Relaxed structures: LiAu

Shear strain was applied to LiAu between [001] and [110]. The strain is the decrease of the right angle between them, in hundredths of a radian. Only the atoms relaxed in the strained cells.

LiAu (Pm-3m), unstable to distortion according to a learned potential, relaxed in PBEsol (GPAW):
{"group": "Pm-3m", "cell": {"a": 3.087}, "sites": [["Au", "1a", 0, 0, 0], ["Li", "1b", 0.5, 0.5, 0.5]]}

LiAu (Pm-3m), +1.5% shear strain between [001] and [110], relaxed in PBEsol (GPAW):
{"group": "C2/m", "cell": {"a": 4.365, "b": 4.365, "c": 3.087, "beta": 90.86}, "sites": [["Au", "2a", 0, 0, 0], ["Li", "2d", 0, 0.5, 0.5]]}

LiAu (Pm-3m), +3% shear strain between [001] and [110], relaxed in PBEsol (GPAW):
{"group": "C2/m", "cell": {"a": 4.366, "b": 4.365, "c": 3.087, "beta": 91.72}, "sites": [["Au", "2a", 0, 0, 0], ["Li", "2d", 0, 0.5, 0.5]]}

LiAu (Pm-3m), +4.5% shear strain between [001] and [110], relaxed in PBEsol (GPAW):
{"group": "C2/m", "cell": {"a": 4.366, "b": 4.365, "c": 3.087, "beta": 92.58}, "sites": [["Au", "2a", 0, 0, 0], ["Li", "2d", 0, 0.5, 0.5]]}
